Relaxed structures: ZrMoN2

One point defect at a time was put into ZrMoN2: N vacancy (next to 3 Mo and 2 Zr); Mo-on-Zr antisite; Mo interstitial. The perfect cell has 32 atoms. Its lattice was held, and the atoms relaxed.

A neutral N vacancy (next to 3 Mo and 2 Zr) in ZrMoN2 (P-6m2), 32-atom cell, relaxed in PBEsol (Quantum ESPRESSO):
{"group": "P-6m2", "cell": {"a": 7.245, "c": 8.838}, "sites": [["Mo", "1e", "2/3", "1/3", 0], ["Mo", "1f", "2/3", "1/3", 0.5], ["Mo", "3j", 0.1775, 0.355, 0], ["Mo", "3k", 0.1661, 0.3322, 0.5], ["N", "1b", 0, 0, 0.5], ["N", "2i", "2/3", "1/3", 0.2501], ["N", "3j", 0.5048, 0.0095, 0], ["N", "3k", 0.5001, 0.0002, 0.5], ["N", "6n", 0.1659, 0.3318, 0.248], ["Zr", "2g", 0, 0, 0.2491], ["Zr", "6n", 0.5001, 0.0001, 0.2508]]}

A neutral Mo-on-Zr antisite in ZrMoN2 (P-6m2), 32-atom cell, relaxed in PBEsol (Quantum ESPRESSO):
{"group": "P3m1", "cell": {"a": 7.245, "c": 8.838}, "sites": [["Mo", "1a", 0, 0, 0.9999], ["Mo", "1c", "2/3", "1/3", 0.2182], ["Mo", "1c", "2/3", "1/3", 0.7206], ["Mo", "3d", 0.1603, 0.3207, 0.213], ["Mo", "3d", 0.1705, 0.3409, 0.722], ["N", "1a", 0, 0, 0.2432], ["N", "1a", 0, 0, 0.7494], ["N", "1c", "2/3", "1/3", 0.4698], ["N", "1c", "2/3", "1/3", 0.9682], ["N", "3d", 0.0042, 0.5021, 0.2201], ["N", "3d", 0.1569, 0.3137, 0.9665], ["N", "3d", 0.1658, 0.3316, 0.4675], ["N", "3d", 0.5012, 0.0024, 0.7207], ["Zr", "1a", 0, 0, 0.4977], ["Zr", "3d", 0.0007, 0.5003, 0.4685], ["Zr", "3d", 0.0017, 0.5009, 0.9725]]}
